Relaxed structures: Hf3TaSSe7

In a sheet of Hf3TaSSe7, a fraction x of the S atoms was replaced by Te. Every composition used one cell of 24 atoms with 2 of these sites, and the atoms and the in-plane lattice relaxed.

A sheet of Hf3TaSSe7, relaxed in PBE (GPAW):
24
Lattice="-6.3758 7.3537 0 -6.3758 -7.3537 0 0 0 16.2461" pbc="T T F"
Se -7.419 -5.477 6.509
Se -4.301 -3.677 6.513
Se -7.419 -1.877 6.509
Se -7.419 1.877 6.509
Se -4.301 3.677 6.513
Se -7.419 5.477 6.509
S -10.629 0 6.689
S -4.254 0 6.689
Ta -6.372 -3.677 8.124
Hf -9.57 -1.822 8.108
Hf -3.194 -1.822 8.108
Hf -12.736 0 8.113
Hf -6.36 0 8.113
Hf -9.57 1.822 8.108
Hf -3.194 1.822 8.108
Ta -6.372 3.677 8.124
Se -5.337 -5.462 9.731
Se -8.459 -3.677 9.708
Se -5.337 -1.892 9.731
Se -8.489 0 9.749
Se -2.113 0 9.749
Se -5.337 1.892 9.731
Se -8.459 3.677 9.708
Se -5.337 5.462 9.731

A sheet of Hf6Ta2TeSSe14, relaxed in PBE (GPAW):
24
Lattice="-6.4028 7.3933 0 -6.4028 -7.3933 0 0 0 16.2823" pbc="T T F"
Te -10.664 0 6.221
Se -7.416 -1.884 6.544
Se -7.416 1.884 6.544
Se -7.476 -5.484 6.555
Se -4.321 -3.666 6.555
Se -4.321 3.666 6.555
Se -7.476 5.484 6.555
S -4.272 0 6.743
Ta -6.407 -3.668 8.149
Hf -9.595 -1.879 8.145
Hf -0.026 0 8.14
Hf -9.595 1.879 8.145
Ta -6.407 3.668 8.149
Hf -3.209 -1.826 8.158
Hf -6.382 0 8.163
Hf -3.209 1.826 8.158
Se -5.344 -5.509 9.715
Se -8.485 -3.707 9.747
Se -8.549 0 9.738
Se -8.485 3.707 9.747
Se -5.344 5.509 9.715
Se -5.37 -1.905 9.777
Se -2.125 0 9.792
Se -5.37 1.905 9.777

A sheet of Hf3TaTeSe7, relaxed in PBE (GPAW):
24
Lattice="-6.4306 7.4342 0 -6.4306 -7.4342 0 0 0 16.3108" pbc="T T F"
Te -10.708 0 6.276
Te -4.278 0 6.276
Se -7.473 -5.517 6.592
Se -4.342 -3.717 6.601
Se -7.473 -1.918 6.592
Se -7.473 1.918 6.592
Se -4.342 3.717 6.601
Se -7.473 5.517 6.592
Ta -6.447 -3.717 8.173
Hf -9.639 -1.884 8.196
Hf -3.208 -1.884 8.196
Hf -6.451 0 8.192
Hf -0.02 0 8.192
Hf -9.639 1.884 8.196
Hf -3.208 1.884 8.196
Ta -6.447 3.717 8.173
Se -5.378 -5.538 9.762
Se -8.512 -3.717 9.789
Se -5.378 -1.897 9.762
Se -8.591 0 9.782
Se -2.16 0 9.782
Se -5.378 1.897 9.762
Se -8.512 3.717 9.789
Se -5.378 5.538 9.762
